RbCsAg3AuP2 (Cm)

This crystal was built from RbKAu4P2 (I-4) by replacing K by Cs, then replacing 75% of the Au by Ag in an ordered pattern.

The geometry is from r2SCAN (our DFT code, 500 eV cutoff) under symmetry constraints. Single-point runs followed with the hybrid HSE06 (our DFT code) and the hybrid HISS+SOC (our DFT code). Values from PBEsol (our DFT code) follow a separate relaxation.

Computing times, on virtual CPUs of a shared AMD EPYC server
Method | k-points | One run
r2SCAN (our DFT code) | 5×5×5 | 2.1 min on 1 CPU
PBEsol (our DFT code) | 5×5×5 | 83 s on 1 CPU
TM (VASP) | 5×5×5 | not given
HSE06 (our DFT code) | 3×3×3 | 75 s on 1 CPU
HISS+SOC (our DFT code) | 3×3×3 | 3.2 min on 4 CPUs
One run is the wall time to compute the 8-atom cell from scratch, at fixed geometry with those k-points, plus any analysis of its bands, orbitals and charges, which differs between methods.

The formation energy's elemental references include orthorhombic P. HISS is a doubly range-separated hybrid on PBE, with exact exchange only at middle range.

The crystal is monoclinic (Cm). Its primitive cell in fractional coordinates:
a, b, c = 5.953, 5.826, 8.44 Å; α, β, γ = 110.19°, 71.27°, 90°
P 0.4947 0.5007 0.0013
P 0.7613 0.7473 0.4946
Cs 0.2553 0.2483 0.4966
Rb 0.9813 0.0074 0.0149
Ag 0.6259 0.123 0.7498
Ag 0.6259 0.6268 0.7498
Ag 0.1268 0.6229 0.2458
Au 0.6288 0.6236 0.2472

Property | Method and value
Band gap (eV) | r2SCAN gives 1.14, HSE06 gives 1.48, PBEsol gives 0.80, HISS+SOC gives 1.60
Formation energy (eV/atom) | r2SCAN gives −0.285, PBEsol gives −0.200
Volume per atom (Å³) | r2SCAN gives 32.27, PBEsol gives 31.27
Bulk modulus (GPa) | PBEsol gives 33
Harmonic-mean electron mass (m_e) | PBEsol gives 0.189
Harmonic-mean hole mass (m_e) | r2SCAN gives 0.37, PBEsol gives 0.28
Shear modulus (GPa) | PBEsol gives 5
Debye temperature from elasticity (K) | PBEsol gives 105

In r2SCAN the gap is direct; the valence edge is mainly P p, Ag s and Ag d. TM in the program VASP disagrees on the formation energy, giving −0.072 eV/atom.

At 0 K, r2SCAN finds no imaginary vibration at the zone centre, though the machine-learned potential PET-OMat-S finds a vibration that is very soft or unstable.